Trigonal Sr4Al3InSn4 from first principles

This crystal was modelled from SrGaSn (P63/mmc) by replacing Ga by In, then replacing 75% of the In by Al in an ordered pattern.

We optimised the atoms and lattice with plane-wave r2SCAN in VASP, keeping the symmetry. For comparison we relaxed it with PBEsol (VASP) and the machine-learned potential PET-MAD-S 1.6.

Computing times, on virtual CPUs of a shared Intel Xeon server
Method | k-points | One run
r2SCAN (VASP) | 8×8×2 | not given
r2SCAN (GPAW) | 8×8×2 | 13 min on 8 CPUs
PBEsol (VASP) | 8×8×2 | not given
LAK (VASP) | 8×8×2 | not given
PET-MAD-S 1.6 | n/a | under 1 s on 1 CPU
One run is the wall time to compute the 12-atom cell from scratch, at fixed geometry with those k-points, plus any analysis of its bands, orbitals and charges, which differs between methods.

The density of states is a broadened average over interpolated bands, and can be 20% or more from the value at the Fermi level itself.

Property | r2SCAN | PBEsol | PET-MAD-S 1.6
Formation energy (eV/atom) | −0.550 | −0.494 | −0.547
Volume per atom (Å³) | 29.51 | 28.36 | 29.65
Bulk modulus (GPa) | n/a | n/a | 40
Density of states within 0.4 eV of E_F (states/eV per atom) | 0.21 | 0.22 | n/a

It has no band gap in r2SCAN.

At 0 K, PET-MAD-S 1.6 finds no imaginary vibration in a supercell of 48 atoms. Its r2SCAN energy of mixing from SrInSn and SrAlSn in the P63/mmc structure is +7 meV/atom.

The crystal is trigonal, P3m1 (No. 156), with a = 4.664 Å, c = 18.797 Å. Its sites are Al 1c (2/3, 1/3, 0.8481), 1b (1/3, 2/3, 0.3398), 1b (1/3, 2/3, 0.1578); In 1c (2/3, 1/3, 0.6594); Sr 1a (0, 0, 0.0028), 1a (0, 0, 0.2489), 1a (0, 0, 0.4962), 1a (0, 0, 0.7533); Sn 1b (1/3, 2/3, 0.6094), 1c (2/3, 1/3, 0.1180), 1c (2/3, 1/3, 0.3802), 1b (1/3, 2/3, 0.8860).